Computed properties of MoPbO2 (P3m1)

MoPbO2 was derived from MoSnO2 (P3m1) by replacing Sn by Pb.

Structure relaxed by r2SCAN+rVV10 in the program VASP. Also run on that structure: the hybrid HSE06 (VASP) and RPA@r2SCAN (VASP). Relaxed separately: rev-vdW-DF2 (VASP).

Computing times, on virtual CPUs of a shared Intel Xeon server
Method | k-points | One run
r2SCAN+rVV10 (VASP) | 14×14×5 | not given
rev-vdW-DF2 (VASP) | 14×14×5 | not given
MS-B86bl (VASP) | 14×14×5 | not given
r2SCAN+rVV10 (VASP, second run) | 14×14×5 | not given
HSE06 (VASP) | 12×12×4 | not given
HSE03 (VASP) | 12×12×4 | not given
RPA@r2SCAN (VASP) | n/a | not given
PBEsol+DMFT (w2dynamics) | 22×22×8 | 9.7 min on 8 CPUs
One run is the wall time to compute the 4-atom cell from scratch, at fixed geometry with those k-points, plus any analysis of its bands, orbitals and charges, which differs between methods. HSE06 (VASP) takes its exact exchange from every second k-point along each axis. HSE03 (VASP) takes its exact exchange from every second k-point along each axis. The RPA's time for a cell covers about twenty starts of its program, on the primitive cell and several k-meshes, which count as one run. DMFT's k-points and times are for primitive cells, which can have fewer atoms, and one run covers its bands and all the iterations of its loop.

A machine-learned potential finds that this structure, once disturbed, distorts and gains at least 28 meV per atom. The RPA's numerical error is about 5 meV per atom in a crystal with a clear gap and 15 in one without, or at times three times that, so it doesn't resolve smaller differences. Optical values are for the mean permittivity over polarisations, from direct transitions, broadened by 0.1 eV or more, and lack excitons, local fields and phonons. They have a k-mesh of their own (26×26×10), which can leave them a few per cent off. Free electrons have Gaussian fillings of 0.2 eV here, and an assumed damping of 0.1 eV. In tests on known metals, the reflectance of orange or red light was typically 5 points off, but up to 30 in coloured ones such as copper and gold. In tests on known crystals, the index and extinction at 193 nm were typically 0.1 off, and at times 0.6. The Fermi velocity is from interpolated bands, which at times puts it 10 to 20% too low. HSE06 tends to make a metal's bands too wide and its moments too large, so a GGA is often nearer to measurement. The density of states is a broadened average over interpolated bands, and can be 20% or more from the value at the Fermi level itself.

The crystal is trigonal (P3m1). Its primitive cell in POSCAR format:
MoPbO2
1.0
3.0016 0 0
-1.5008 2.5995 0
0 0 7.3144
O Mo Pb
2 1 1
Direct
0 0 0.3162
0.6667 0.3333 0.6508
0.3333 0.6667 0.4842
0 0 0.9813

Property | r2SCAN+rVV10 | HSE06 | rev-vdW-DF2 | RPA@r2SCAN
Formation energy (eV/atom) | −1.247 | n/a | −1.239 | −1.131
Volume per atom (Å³) | 14.27 | n/a | 14.47 | n/a
Reflectance at 589 nm (%) | 63.0 | n/a | 60.8 | n/a
Refractive index at 589 nm | 1.26 | n/a | 1.39 | n/a
Extinction coefficient at 193 nm | 0.97 | n/a | 1.28 | n/a
Density of states at E_F (states/eV per atom) | 0.44 | 0.37 | 0.47 | n/a
Mean Fermi velocity (10⁵ m/s) | 5.2 | 6.6 | 5.0 | n/a

It has no band gap in r2SCAN+rVV10, and the states at the Fermi level are mainly Mo d. It has none in HSE06 or HSE03 either. Dynamical mean-field theory (PBEsol+DMFT in w2dynamics; U = 3.7 eV and J = 0.53 eV on Mo d; a static U of 8 eV on O p) describes the paramagnet at 600 K. Such results depend on U and J, and some true Mott insulators stay metals. The paramagnet is a Fermi liquid. It has a mass enhancement of 1.4 and no large unscreened d moment.